Relaxed structures: CuBiS3

The crystal structure of CuBiS3 at 6 GPa was changed from R-3c to R3c or C2/m. The composition was held, and the atoms and the lattice relaxed at 6 GPa within each structure's symmetry.

CuBiS3 (R3c), at 6 GPa, relaxed in PBEsol (VASP):
{"group": "R3c", "cell": {"a": 6.505, "c": 14.803}, "sites": [["Bi", "6a", 0, 0, 0.4769], ["Cu", "6a", 0, 0, 0.2083], ["S", "18b", 0.0953, 0.3477, 0.281]]}

CuBiS3 (C2/m), at 6 GPa, relaxed in PBEsol (VASP):
{"group": "C2/m", "cell": {"a": 6.689, "b": 10.077, "c": 6.522, "beta": 115.82}, "sites": [["Bi", "4g", 0, 0.1671, 0], ["Cu", "4h", 0, 0.3106, 0.5], ["S", "4i", 0.1534, 0.5, 0.6678], ["S", "8j", 0.2308, 0.1621, 0.7348]]}
